Tetragonal BaNi2PbSi from first principles

BaNi2PbSi was derived from BaNi2GeSn (I4mm; itself made from CeNi2Ge2 by substitution) by replacing Sn by Si, then replacing Ge by Pb.

The geometry is from PBE (VASP, 500 eV cutoff) under symmetry constraints. Single-point runs followed with LAK (VASP). Values from the machine-learned potential MACE-MPA-0 follow a separate relaxation.

Computing times, on virtual CPUs of a shared server
Method | k-points | One run
PBE (VASP) | 9×9×9 | 1.8 min on 1 CPU
LAK (VASP) | 9×9×9 | 5.6 min on 2 CPUs
MACE-MPA-0 | n/a | under 1 s on 1 CPU
One run is the wall time to compute the 5-atom cell from scratch, at fixed geometry with those k-points, plus any analysis of its bands, orbitals and charges, which differs between methods.

A machine-learned potential finds that this structure, once disturbed, distorts and gains at least 25 meV per atom. The density of states is a broadened average over interpolated bands, and can be 20% or more from the value at the Fermi level itself. The properties listed below are for a state with no moment on Ni.

The crystal is tetragonal (I4mm). Its primitive cell in extended XYZ format, in Å:
5
Lattice="3.0537 0 3.0537 3.0537 0 -3.0537 -3.0537 6.0664 0" pbc="T T T"
Ni 1.527 3.264 -1.527
Ni 1.527 3.264 1.527
Pb 3.054 1.766 0
Si 0 4 0
Ba 3.054 5.905 0

Method | Formation energy (eV/atom) | Volume per atom (Å³) | Density of states at E_F (states/eV per atom)
PBE | −0.307 | 22.63 | 0.66
MACE-MPA-0 | −0.301 | 22.48 | n/a
LAK | n/a | n/a | 0.60

It has no band gap in PBE, and the states at the Fermi level are mainly Ni d. Local-orbital LDA in the program SIESTA disagrees on the volume per atom, giving 20.27 Å³.

At 0 K, MACE-MPA-0 finds it unstable, with imaginary vibration at the zone centre (down to 34i cm⁻¹).